Crystal record: Al5Ga2N7 (R3m)

This crystal was modelled from In5Ga2N7 (R3m; itself made from InN by substitution) by replacing In by Al.

VASP relaxed the cell in PBEsol, with PBE PAW potentials (N, Al, Ga_d), a 520 eV cutoff, Gaussian smearing of 0.02 eV. A copy was also relaxed with the machine-learned potential PET-OMat-S.

Computing times, on virtual CPUs of a shared server
Method | k-points | One run
PBEsol (VASP) | 9×9×9 | 2.7 min on 4 CPUs
PET-OMat-S | n/a | under 1 s on 1 CPU
One run is the wall time to compute the 14-atom cell from scratch, at fixed geometry with those k-points, plus any analysis of its bands, orbitals and charges, which differs between methods.

The crystal is trigonal, R3m (No. 160, hexagonal axes), with a = 3.120 Å, c = 53.487 Å. Its sites are N 3a (0, 0, 0.9648), 3a (0, 0, 0.2487), 3a (0, 0, 0.5352), 3a (0, 0, 0.8214), 3a (0, 0, 0.1076), 3a (0, 0, 0.3941), 3a (0, 0, 0.6780); Ga 3a (0, 0, 0.2853), 3a (0, 0, 0.7146); Al 3a (0, 0, 0.0001), 3a (0, 0, 0.5707), 3a (0, 0, 0.8569), 3a (0, 0, 0.1431), 3a (0, 0, 0.4294). Al has 4 N at 1.89 to 1.91 Å; Ga has 4 N at 1.93 to 1.96 Å.

Property | Method and value
Band gap (eV) | PBEsol gives 2.86
Formation energy (eV/atom) | PBEsol gives −1.243, PET-OMat-S gives −1.175
Volume per atom (Å³) | PBEsol gives 10.74, PET-OMat-S gives 10.96
Bulk modulus (GPa) | PET-OMat-S gives 184
Harmonic-mean electron mass (m_e) | PBEsol gives 0.397
Harmonic-mean hole mass (m_e) | PBEsol gives 0.67

In PBEsol the gap is indirect; the valence edge is mainly N p; the conduction edge is mainly Al p and N s.

At 0 K, PET-OMat-S finds no imaginary vibration in a supercell of 56 atoms.